Relaxed structures: CsLaSn2O6

In CsLaSn2O6, every Sn atom was replaced by Si, Ti, Ge or Pb. Each began in the structure of CsLaSn2O6, and the atoms and the lattice relaxed within its symmetry.

CsLaSi2O6 (P4/mmm), unstable to distortion according to a learned potential, relaxed in PBEsol (VASP):
{"group": "P4/mmm", "cell": {"a": 3.814, "c": 7.375}, "sites": [["Cs", "1d", 0.5, 0.5, 0.5], ["La", "1c", 0.5, 0.5, 0], ["O", "1a", 0, 0, 0], ["O", "1b", 0, 0, 0.5], ["O", "4i", 0, 0.5, 0.2243], ["Si", "2g", 0, 0, 0.2541]]}

CsLaTi2O6 (P4/mmm), unstable to distortion according to a learned potential, relaxed in r2SCAN (VASP):
{"group": "P4/mmm", "cell": {"a": 4.003, "c": 7.885}, "sites": [["Cs", "1d", 0.5, 0.5, 0.5], ["La", "1c", 0.5, 0.5, 0], ["O", "1a", 0, 0, 0], ["O", "1b", 0, 0, 0.5], ["O", "4i", 0, 0.5, 0.2191], ["Ti", "2g", 0, 0, 0.2494]]}

CsLaTi2O6 (P4/mmm), unstable to distortion according to a learned potential, relaxed in PBEsol (VASP):
{"group": "P4/mmm", "cell": {"a": 3.975, "c": 7.844}, "sites": [["Cs", "1d", 0.5, 0.5, 0.5], ["La", "1c", 0.5, 0.5, 0], ["O", "1a", 0, 0, 0], ["O", "1b", 0, 0, 0.5], ["O", "4i", 0, 0.5, 0.2188], ["Ti", "2g", 0, 0, 0.2492]]}

CsLaGe2O6 (P4/mmm), relaxed in PBEsol (VASP):
{"group": "P4/mmm", "cell": {"a": 3.924, "c": 7.721}, "sites": [["Cs", "1d", 0.5, 0.5, 0.5], ["Ge", "2g", 0, 0, 0.2533], ["La", "1c", 0.5, 0.5, 0], ["O", "1a", 0, 0, 0], ["O", "1b", 0, 0, 0.5], ["O", "4i", 0, 0.5, 0.2172]]}

CsLaPb2O6 (P4/mmm), unstable to distortion according to a learned potential, relaxed in PBEsol (VASP):
{"group": "P4/mmm", "cell": {"a": 4.238, "c": 8.632}, "sites": [["Cs", "1d", 0.5, 0.5, 0.5], ["La", "1c", 0.5, 0.5, 0], ["O", "1a", 0, 0, 0], ["O", "1b", 0, 0, 0.5], ["O", "4i", 0, 0.5, 0.1955], ["Pb", "2g", 0, 0, 0.2501]]}

CsLaGe2O6 (P4/mmm), held on the lattice of CsLaSn2O6, relaxed in r2SCAN (VASP):
{"group": "P4/mmm", "cell": {"a": 4.123, "c": 8.222}, "sites": [["Cs", "1d", 0.5, 0.5, 0.5], ["Ge", "2g", 0, 0, 0.2466], ["La", "1c", 0.5, 0.5, 0], ["O", "1a", 0, 0, 0], ["O", "1b", 0, 0, 0.5], ["O", "4i", 0, 0.5, 0.2099]]}

CsLaGe2O6 (P4/mmm), held on the lattice of CsLaSn2O6, relaxed in PBEsol (VASP):
{"group": "P4/mmm", "cell": {"a": 4.109, "c": 8.219}, "sites": [["Cs", "1d", 0.5, 0.5, 0.5], ["Ge", "2g", 0, 0, 0.2462], ["La", "1c", 0.5, 0.5, 0], ["O", "1a", 0, 0, 0], ["O", "1b", 0, 0, 0.5], ["O", "4i", 0, 0.5, 0.2079]]}
